Relaxed structures: Pb2NiN2

Hydrostatic pressure was applied to Pb2NiN2. The atoms and the lattice relaxed at each pressure.

Pb2NiN2 (I4/mmm), at 4 GPa, relaxed in rev-vdW-DF2 (VASP):
{"group": "I4/mmm", "cell": {"a": 3.729, "c": 11.711}, "sites": [["N", "4e", 0, 0, 0.3493], ["Ni", "2b", 0, 0, 0.5], ["Pb", "4e", 0, 0, 0.1434]]}

Pb2NiN2 (I4/mmm), at 8 GPa, relaxed in rev-vdW-DF2 (VASP):
{"group": "I4/mmm", "cell": {"a": 3.631, "c": 11.669}, "sites": [["N", "4e", 0, 0, 0.3471], ["Ni", "2b", 0, 0, 0.5], ["Pb", "4e", 0, 0, 0.1417]]}

Pb2NiN2 (I4/mmm), at 12 GPa, relaxed in rev-vdW-DF2 (VASP):
{"group": "I4/mmm", "cell": {"a": 3.541, "c": 11.693}, "sites": [["N", "4e", 0, 0, 0.3454], ["Ni", "2b", 0, 0, 0.5], ["Pb", "4e", 0, 0, 0.1404]]}
